Crystal record: KGa2F7 (Cmmm)

This crystal was built from KSc2F7 (Cmmm) by replacing Sc by Ga.

Structure relaxed by r2SCAN in our DFT code. Also run on that structure: the hybrid HSE06 (our DFT code). Relaxed separately: PBEsol (our DFT code).

Computing times, on virtual CPUs of a shared Intel Xeon server
Method | k-points | One run
r2SCAN (our DFT code) | 5×5×6 | 67 s on 1 CPU
PBEsol (our DFT code) | 5×5×6 | 45 s on 1 CPU
rSCAN (VASP) | 5×5×6 | not given
MS-PBEl (VASP) | 5×5×6 | not given
ωB97X (VASP) | 3×3×4 | not given
HSE06 (our DFT code) | 3×3×4 | 64 s on 1 CPU
HSE06+BSE (VASP) | 4×4×5 | not given
One run is the wall time to compute the 10-atom cell from scratch, at fixed geometry with those k-points, plus any analysis of its bands, orbitals and charges, which differs between methods. The time of a method with +BSE in its name includes its semilocal bands and screening, but not the run whose gap it borrows.

A machine-learned potential finds that this structure, once disturbed, distorts and gains at least 72 meV per atom.

Property | Method and value
Band gap (eV) | r2SCAN gives 5.09, HSE06 gives 6.55, PBEsol gives 4.01
Formation energy (eV/atom) | r2SCAN gives −2.885, PBEsol gives −2.632
Volume per atom (Å³) | r2SCAN gives 12.14, PBEsol gives 12.26
Mean static permittivity | r2SCAN gives 13.6, PBEsol gives 13.5
Harmonic-mean electron mass (m_e) | r2SCAN gives 0.475, PBEsol gives 0.453
Mean electronic permittivity | r2SCAN gives 2.26, PBEsol gives 2.42

In r2SCAN the gap is direct; the valence edge is mainly F p. ωB97X typically makes a semiconductor's gap 4.2 eV too wide. The hybrid ωB97X in the program VASP disagrees on the band gap, giving 11.76 eV. Excitons were added by the Bethe-Salpeter equation (HSE06+BSE, in VASP), on PBEsol bands moved rigidly to the gap of HSE06. In tests, such excitons' binding energies lay up to 35% above those of published calculations. The ions are held still. In a polar crystal their screening weakens the real binding, at times severalfold if it is well under 1 eV. The equation's k-mesh and limited bands can put its refractive index 5% off, or 10% near the absorption edge. HSE06's gap is often 1 to 3 eV too narrow in a wide-gap crystal, and about 1 eV in a thin film, which puts the excitons too low by as much, and an index up to 15% too high. In HSE06+BSE, the lowest direct exciton's binding energy is 1.17 eV, the lowest bright exciton's energy is 5.38 eV and the mean refractive index at 589 nm is 1.57. The binding energy counts from the smallest direct gap, and that exciton is bright.

At 0 K, r2SCAN finds no imaginary vibration at the zone centre, though PBEsol finds it unstable against strain.

The crystal is orthorhombic (Cmmm). Its primitive cell in POSCAR format:
KGa2F7
1.0
3.0615 -5.233 0
3.0615 5.233 0
0 0 3.7873
F K Ga
7 1 2
Direct
0.5 0.5 0.5
0.699 0.301 0
0.301 0.699 0
0.0458 0.3394 0.5
0.9542 0.6606 0.5
0.3394 0.0458 0.5
0.6606 0.9542 0.5
0 0 0
0.6881 0.3119 0.5
0.3119 0.6881 0.5